ZrTi2CoSi4 (Pmm2)

ZrTi2CoSi4 was built from ZrTi2NiSi4 (Pmm2; itself made from TiSi by substitution) by replacing Ni by Co.

Method
PBEsol: plane-wave DFT (Quantum ESPRESSO), gave the structure
PET-OMat-S: machine-learned potential, relaxed for itself

Computing times, on virtual CPUs of a shared server
Method | k-points | One run
PBEsol (Quantum ESPRESSO) | 10×5×8 | 2.7 min on 8 CPUs
PET-OMat-S | n/a | under 1 s on 1 CPU
One run is the wall time to compute the 8-atom cell from scratch, at fixed geometry with those k-points, plus any analysis of its bands, orbitals and charges, which differs between methods.

A machine-learned potential finds that this structure, once disturbed, distorts and gains at least 104 meV per atom. The density of states is a broadened average over interpolated bands, and can be 20% or more from the value at the Fermi level itself. The properties listed below are for a state with no moment on Co.

Structure
The crystal is orthorhombic (Pmm2). Its primitive cell in fractional coordinates:
a, b, c = 3.674, 6.871, 4.607 Å; α, β, γ = 90°, 90°, 90°
Si 0 0.7155 0.5106
Si 0 0.2845 0.5106
Si 0.5 0.2695 0.1302
Si 0.5 0.7305 0.1302
Ti 0 0.5 0.9786
Ti 0.5 0 0.5765
Co 0.5 0.5 0.5006
Zr 0 0 0.0685

Properties
Formation energy (eV/atom): PBEsol gives −0.528, PET-OMat-S gives −0.467
Volume per atom (Å³): PBEsol gives 14.54, PET-OMat-S gives 15.07
Density of states at E_F (states/eV per atom): PBEsol gives 0.55

It has no band gap in PBEsol.

Stability
At 0 K, PET-OMat-S finds it unstable against strain.